Trigonal BaHfS2 from first principles

This crystal was derived from BaHfO2 (R3m; itself made from GdO by substitution) by replacing O by S.

VASP relaxed the cell in PBEsol, with PBE PAW potentials (S, Ba_sv, Hf_pv), a 520 eV cutoff, Gaussian smearing of 0.1 eV. A copy was also relaxed with the machine-learned potential MACE-MPA-0.

Computing times, on virtual CPUs of a shared server
Method | k-points | One run
PBEsol (VASP) | 10×10×10 | 3.5 min on 1 CPU
MACE-MPA-0 | n/a | under 1 s on 1 CPU
One run is the wall time to compute the 4-atom cell from scratch, at fixed geometry with those k-points, plus any analysis of its bands, orbitals and charges, which differs between methods.

The formation energy's elemental references include the S8 molecule. The Fermi velocity is from interpolated bands, which at times puts it 10 to 20% too low. The density of states is a broadened average over interpolated bands, and can be 20% or more from the value at the Fermi level itself.

Trigonal, R3m (No. 160, hexagonal axes), with a = 4.186 Å, c = 23.386 Å
S 3a (0, 0, 0.1401), 3a (0, 0, 0.6006)
Ba 3a (0, 0, 0.0093)
Hf 3a (0, 0, 0.5001)

At 0 K, MACE-MPA-0 finds no imaginary vibration in a supercell of 16 atoms.

Property | PBEsol | MACE-MPA-0
Formation energy (eV/atom) | −1.185 | −1.245
Volume per atom (Å³) | 29.57 | 30.75
Bulk modulus (GPa) | n/a | 50
Density of states at E_F (states/eV per atom) | 0.60 | n/a
Mean Fermi velocity (10⁵ m/s) | 2.0 | n/a

It has no band gap in PBEsol.